Relaxed structures: InAlO3

In InAlO3, every Al atom was replaced by Sc or Ga. Each began in the structure of InAlO3, and the atoms and the lattice relaxed within its symmetry.

InGaO3 (R32), held on the lattice of InAlO3, relaxed in PBEsol (Quantum ESPRESSO):
{"group": "R32", "cell": {"a": 5.188, "c": 13.591}, "sites": [["Ga", "6c", 0, 0, 0.3939], ["In", "6c", 0, 0, 0.1088], ["O", "9d", 0, 0.6761, 0], ["O", "9e", 0, 0.2767, 0.5]]}
